Relaxed structures: Zn3P2

Biaxial strain was applied to Zn3P2 in the (100) plane. Positive strain is tensile. The atoms and the rest of the lattice relaxed, so that the only stress is the imposed one.

Zn3P2 (P42/nmc), relaxed in PBEsol (VASP):
{"group": "P4_2/nmc", "origin": 2, "cell": {"a": 7.986, "c": 11.221}, "sites": [["P", "4c", 0.25, 0.75, 0.5013], ["P", "4d", 0.25, 0.25, 0.0042], ["P", "8f", 0.0022, 0.5022, 0.25], ["Zn", "8g", 0.0022, 0.75, 0.394], ["Zn", "8g", 0.0291, 0.25, 0.8655], ["Zn", "8g", 0.0294, 0.75, 0.8601]]}

Zn3P2 (P42/nmc), -3% biaxial strain in the (100) plane, relaxed in PBEsol (VASP):
{"group": "Pmmn", "origin": 2, "cell": {"a": 7.752, "b": 8.174, "c": 10.891}, "sites": [["P", "2a", 0.25, 0.25, 0.0035], ["P", "2a", 0.25, 0.25, 0.4976], ["P", "2b", 0.25, 0.75, 0.496], ["P", "2b", 0.25, 0.75, 0.9962], ["P", "8g", 0.0012, 0.0027, 0.751], ["Zn", "4e", 0.25, 0.0025, 0.8981], ["Zn", "4e", 0.25, 0.0279, 0.3644], ["Zn", "4e", 0.25, 0.5286, 0.6311], ["Zn", "4f", 0.0031, 0.25, 0.6116], ["Zn", "4f", 0.0219, 0.75, 0.135], ["Zn", "4f", 0.0222, 0.25, 0.1437]]}

Zn3P2 (P42/nmc), +1.5% biaxial strain in the (100) plane, relaxed in PBEsol (VASP):
{"group": "Pmmn", "origin": 2, "cell": {"a": 7.912, "b": 8.111, "c": 11.396}, "sites": [["P", "2a", 0.25, 0.25, 0.003], ["P", "2a", 0.25, 0.25, 0.497], ["P", "2b", 0.25, 0.75, 0.4955], ["P", "2b", 0.25, 0.75, 0.9963], ["P", "8g", 0.0035, 0.0033, 0.7503], ["Zn", "4e", 0.25, 0.0029, 0.8977], ["Zn", "4e", 0.25, 0.0328, 0.359], ["Zn", "4e", 0.25, 0.5321, 0.6334], ["Zn", "4f", 0.0031, 0.25, 0.6059], ["Zn", "4f", 0.0278, 0.25, 0.1418], ["Zn", "4f", 0.0292, 0.75, 0.1364]]}

Zn3P2 (P42/nmc), +3% biaxial strain in the (100) plane, relaxed in PBEsol (VASP):
{"group": "Pmmn", "origin": 2, "cell": {"a": 7.849, "b": 8.231, "c": 11.565}, "sites": [["P", "2a", 0.25, 0.25, 0.0042], ["P", "2a", 0.25, 0.25, 0.4951], ["P", "2b", 0.25, 0.75, 0.4954], ["P", "2b", 0.25, 0.75, 0.997], ["P", "8g", 0.0053, 0.0044, 0.7507], ["Zn", "4e", 0.25, 0.003, 0.9009], ["Zn", "4e", 0.25, 0.0384, 0.3562], ["Zn", "4e", 0.25, 0.5357, 0.6322], ["Zn", "4f", 0.0038, 0.25, 0.6053], ["Zn", "4f", 0.0265, 0.25, 0.1432], ["Zn", "4f", 0.029, 0.75, 0.1378]]}

Zn3P2 (P42/nmc), +3% biaxial strain in the (100) plane, other dimensions held, relaxed in PBEsol (VASP):
{"group": "Pmmn", "origin": 2, "cell": {"a": 7.991, "b": 8.231, "c": 11.565}, "sites": [["P", "2a", 0.25, 0.25, 0.0038], ["P", "2a", 0.25, 0.25, 0.4956], ["P", "2b", 0.25, 0.75, 0.4962], ["P", "2b", 0.25, 0.75, 0.9969], ["P", "8g", 0.0051, 0.0045, 0.7505], ["Zn", "4e", 0.25, 0.0028, 0.9009], ["Zn", "4e", 0.25, 0.0388, 0.3551], ["Zn", "4e", 0.25, 0.5363, 0.6346], ["Zn", "4f", 0.0032, 0.25, 0.6025], ["Zn", "4f", 0.0299, 0.25, 0.1433], ["Zn", "4f", 0.0319, 0.75, 0.1379]]}
